Ni2Mo2Si3Ge (P4mm)

Ni2Mo2Si3Ge was modelled from Co2Mo2Si3Ge (P4mm; itself made from CoSi by substitution) by replacing Co by Ni.

Method
The geometry is from r2SCAN (our DFT code, 500 eV cutoff) under symmetry constraints. Values from the hybrid HSE06 (our DFT code) and PBEsol (VASP) follow a separate relaxation.

Computing times, on virtual CPUs of a shared AMD EPYC server
Method | k-points | One run
r2SCAN (our DFT code) | 12×12×3 | 73 s on 1 CPU
PBEsol (VASP) | 12×12×3 | not given
r2SCAN+rVV10 (our DFT code) | 12×12×3 | 34 s on 1 CPU
HSE06 (our DFT code) | 10×10×3 | 60 s on 4 CPUs
RPA@r2SCAN (VASP) | n/a | not given
One run is the wall time to compute the 8-atom cell from scratch, at fixed geometry with those k-points, plus any analysis of its bands, orbitals and charges, which differs between methods. The RPA's time for a cell covers about twenty starts of its program, on the primitive cell and several k-meshes, which count as one run.

A machine-learned potential finds that this structure, once disturbed, distorts and gains at least 22 meV per atom. The properties listed below are for a state with no moment on Ni. HSE06 tends to make a metal's bands too wide and its moments too large, so a GGA is often nearer to measurement. The density of states is a broadened average over interpolated bands, and can be 20% or more from the value at the Fermi level itself.

Structure
Tetragonal, P4mm (No. 99), with a = 3.035 Å, c = 11.188 Å
Si 1b (1/2, 1/2, 0.8694), 1b (1/2, 1/2, 0.6118), 1b (1/2, 1/2, 0.3798)
Ni 1a (0, 0, 0.4886), 1a (0, 0, 0.2727)
Ge 1b (1/2, 1/2, 0.1391)
Mo 1a (0, 0, 0.0006), 1a (0, 0, 0.7380)

Stability
At 0 K, the machine-learned potential PET-OMat-S finds it unstable, with imaginary vibration in a supercell of 32 atoms (down to 122i cm⁻¹). The RPA's numerical error is about 5 meV per atom in a crystal with a clear gap and 15 in one without, or at times three times that, so it doesn't resolve smaller differences. Its formation energies count from magnetic elements whose own energies can be 0.1 to 0.2 eV per atom off. In RPA@r2SCAN (VASP), at the r2SCAN geometry, this crystal's formation energy from the elements is −0.057 eV/atom.

Properties
Property | Method and value
Formation energy (eV/atom) | r2SCAN gives −0.077, HSE06 gives −0.109, PBEsol gives −0.226
Volume per atom (Å³) | r2SCAN gives 12.88, HSE06 gives 12.89, PBEsol gives 12.82
Density of states at E_F (states/eV per atom) | r2SCAN gives 0.68, HSE06 gives 0.46, PBEsol gives 0.73

It has no band gap in r2SCAN. It has none in HSE06 either.